Relaxed structures: Ca3SiO

In Ca3SiO, one Ca atom in 18 (10-fold site) was replaced by Zr, Hf or Ta. All runs used one cell of 30 atoms, in which the atoms and the lattice relaxed.

Zr substituting for Ca (10-fold site) in Ca3SiO (Imma), 1 in 18, spin-polarized, relaxed in r2SCAN:
30
Lattice="0.0485 0 -6.619 0 9.3712 0 9.9357 4.6856 -3.3822" pbc="T T T"
Ca 8.332 4.678 -8.325
Ca 8.371 9.391 -8.263
Ca 6.473 7.035 -6.878
Si 3.357 2.369 -6.661
O 6.667 4.686 -6.684
Si 9.955 7.055 -6.674
O 6.646 9.372 -6.651
Si 3.273 6.893 -6.587
O 0.139 4.699 -6.52
Ca 6.839 11.721 -6.457
Ca 0.281 2.343 -6.35
Ca 4.941 4.706 -5.072
Ca 8.262 5.006 -4.991
Zr 1.688 5.056 -4.976
Ca 1.688 8.991 -4.976
Ca 8.288 9.095 -4.976
Ca 4.98 9.364 -5.009
Ca 3.095 2.343 -3.603
Ca 9.756 11.727 -3.62
O 3.238 4.699 -3.433
Si 0.104 6.893 -3.366
Si 6.609 7.037 -3.355
Si 6.655 11.723 -3.361
O 3.323 9.366 -3.33
Ca 3.508 7.041 -3.096
Ca 4.976 4.41 -1.74
Ca 1.664 4.645 -1.667
Ca 1.664 9.449 -1.667
Ca 5.002 9.692 -1.725
O 0.005 9.366 -0.003

Zr substituting for Ca (10-fold site) in Ca3SiO (Imma), 1 in 18, spin-polarized, relaxed in PBEsol:
30
Lattice="0.0547 0 -6.5611 0 9.2888 0 9.857 4.6444 -3.3625" pbc="T T T"
Ca 8.26 4.65 -8.277
Ca 8.296 9.297 -8.216
Ca 6.406 6.977 -6.821
Si 3.325 2.36 -6.591
O 6.62 4.649 -6.633
O 6.596 9.293 -6.599
O 0.144 4.656 -6.46
Si 3.243 6.813 -6.524
Ca 6.81 11.621 -6.411
Ca 0.288 2.323 -6.301
Ca 4.92 4.652 -5.016
Ca 8.212 4.974 -4.973
Ca 8.24 9.014 -4.958
Ca 4.956 9.294 -4.955
Zr 1.679 4.995 -4.934
Ca 1.679 8.913 -4.934
Ca 3.071 2.323 -3.568
Ca 9.674 11.622 -3.591
O 3.215 4.656 -3.409
Si 0.034 2.36 -3.278
Si 0.115 6.813 -3.345
Si 6.561 6.976 -3.337
O 3.299 9.284 -3.299
Si 6.599 11.621 -3.333
Ca 3.487 6.977 -3.079
Ca 4.921 4.369 -1.712
Ca 1.652 4.614 -1.654
Ca 1.652 9.356 -1.654
Ca 4.949 9.618 -1.697
O 0.005 9.284 -0.009

Hf substituting for Ca (10-fold site) in Ca3SiO (Imma), 1 in 18, spin-polarized, relaxed in r2SCAN:
30
Lattice="0.0726 0 -6.61 0 9.3748 0 9.9543 4.6874 -3.4136" pbc="T T T"
Ca 8.379 4.726 -8.328
Ca 8.398 9.344 -8.269
Ca 6.446 7.037 -6.876
Si 3.401 2.359 -6.688
O 6.693 4.688 -6.699
Si 9.968 7.046 -6.676
O 6.676 9.375 -6.666
Si 3.288 6.847 -6.589
O 0.082 9.372 -6.605
Ca 6.923 11.725 -6.489
O 0.215 4.72 -6.445
Ca 0.364 2.347 -6.312
Ca 4.971 4.656 -5.096
Ca 8.277 5.044 -4.992
Hf 1.707 5.135 -4.976
Ca 1.707 8.926 -4.976
Ca 8.302 9.077 -4.992
Ca 4.991 9.413 -5.037
Ca 9.737 11.742 -3.653
Ca 3.051 2.347 -3.64
O 3.2 4.72 -3.506
Si 0.127 6.847 -3.362
Si 6.625 7.051 -3.367
Si 6.671 11.738 -3.388
O 3.333 9.372 -3.346
Ca 3.56 7.054 -3.102
Ca 4.995 4.39 -1.762
Ca 5.019 9.732 -1.762
Ca 1.671 4.658 -1.671
Ca 1.671 9.445 -1.671

Hf substituting for Ca (10-fold site) in Ca3SiO (Imma), 1 in 18, spin-polarized, relaxed in PBEsol:
30
Lattice="0.0665 0 -6.5545 0 9.2884 0 9.8653 4.6442 -3.3767" pbc="T T T"
Ca 8.283 4.676 -8.275
Ca 8.307 9.266 -8.211
Ca 6.389 6.976 -6.814
Si 3.345 2.351 -6.602
O 6.631 4.649 -6.639
O 6.611 9.293 -6.602
Si 3.246 6.782 -6.521
O 0.19 4.668 -6.408
Ca 6.854 11.62 -6.427
Ca 0.331 2.324 -6.279
Ca 4.935 4.622 -5.03
Ca 8.217 4.994 -4.97
Ca 8.243 9.003 -4.958
Ca 4.959 9.32 -4.966
Hf 1.689 5.044 -4.932
Ca 1.689 8.88 -4.932
Ca 3.046 2.324 -3.586
Ca 9.661 11.627 -3.606
O 3.187 4.668 -3.457
Si 0.032 2.351 -3.263
Si 0.132 6.782 -3.344
Si 6.567 6.98 -3.339
O 3.303 9.285 -3.304
Si 6.609 11.624 -3.348
Ca 3.515 6.983 -3.082
Ca 4.933 4.358 -1.729
Ca 1.655 4.62 -1.655
Ca 1.655 9.351 -1.655
Ca 4.959 9.638 -1.717
O 0.008 9.285 -0.006

Ta substituting for Ca (10-fold site) in Ca3SiO (Imma), 1 in 18, spin-polarized, relaxed in r2SCAN:
30
Lattice="0.0274 0 -6.6071 0 9.3283 0 9.9148 4.6642 -3.3442" pbc="T T T"
Ca 8.301 4.69 -8.286
Ca 8.381 9.335 -8.206
Ca 6.435 7.004 -6.808
O 0.038 0.005 -6.608
Si 3.332 2.349 -6.635
O 0.074 4.665 -6.552
O 6.642 4.665 -6.649
Si 9.924 7.013 -6.634
O 6.614 9.33 -6.62
Si 3.219 6.836 -6.537
Ca 6.821 11.668 -6.461
Ca 0.286 2.364 -6.355
Ca 4.875 4.67 -5.062
Ta 1.671 5.017 -4.962
Ca 1.671 8.997 -4.962
Ca 4.956 9.354 -4.982
Ca 8.224 4.95 -4.93
Ca 8.254 9.08 -4.913
Ca 3.055 2.364 -3.569
Ca 9.796 11.643 -3.49
O 3.267 4.665 -3.372
Si 0.123 6.836 -3.388
Si 6.583 7.002 -3.314
O 3.303 9.334 -3.317
Si 6.646 11.667 -3.347
Ca 3.433 6.979 -3.171
Ca 4.975 4.416 -1.748
Ca 1.657 4.673 -1.659
Ca 1.657 9.374 -1.659
Ca 5.005 9.614 -1.732

Ta substituting for Ca (10-fold site) in Ca3SiO (Imma), 1 in 18, spin-polarized, relaxed in PBEsol (doubtful):
30
Lattice="0.088 0 -6.5448 0 9.2894 0 9.8384 4.6447 -3.4041" pbc="T T T"
Ca 8.307 4.653 -8.255
Ca 8.364 9.302 -8.181
Ca 6.406 6.975 -6.85
O 6.63 4.645 -6.652
Si 3.389 2.332 -6.641
Si 9.846 6.977 -6.625
O 6.606 9.289 -6.613
O 0.101 0.008 -6.535
Si 3.19 6.723 -6.502
O 0.226 4.669 -6.39
Ca 6.829 11.62 -6.415
Ca 0.388 2.348 -6.213
Ca 4.871 4.657 -5.084
Ca 4.929 9.298 -5.01
Ca 8.161 5.003 -4.933
Ta 1.698 5.136 -4.931
Ca 1.698 8.827 -4.931
Ca 8.21 8.995 -4.928
Ca 9.69 11.62 -3.671
Ca 3.009 2.348 -3.648
O 3.171 4.669 -3.471
Si 0.207 6.723 -3.359
Si 6.623 11.634 -3.371
Si 6.524 6.989 -3.35
O 3.295 9.297 -3.326
Ca 3.457 6.975 -3.049
Ca 4.937 4.351 -1.792
Ca 4.986 9.648 -1.787
Ca 1.654 4.597 -1.658
Ca 1.654 9.409 -1.658
